Relaxed structures: MgZnO2

Hydrostatic pressure was applied to MgZnO2. The atoms and the lattice relaxed at each pressure.

MgZnO2 (P-4m2), at 5 GPa, relaxed in PBEsol (VASP):
{"group": "P-4m2", "cell": {"a": 3.222, "c": 4.408}, "sites": [["Mg", "1a", 0, 0, 0], ["O", "2g", 0, 0.5, 0.7532], ["Zn", "1c", 0.5, 0.5, 0.5]]}

MgZnO2 (P-4m2), at 10 GPa, relaxed in PBEsol (VASP):
{"group": "P-4m2", "cell": {"a": 3.202, "c": 4.328}, "sites": [["Mg", "1a", 0, 0, 0], ["O", "2g", 0, 0.5, 0.7537], ["Zn", "1c", 0.5, 0.5, 0.5]]}

MgZnO2 (P-4m2), at 15 GPa, relaxed in PBEsol (VASP):
{"group": "P-4m2", "cell": {"a": 3.489, "c": 3.328}, "sites": [["Mg", "1a", 0, 0, 0], ["O", "2g", 0, 0.5, 0.7539], ["Zn", "1c", 0.5, 0.5, 0.5]]}
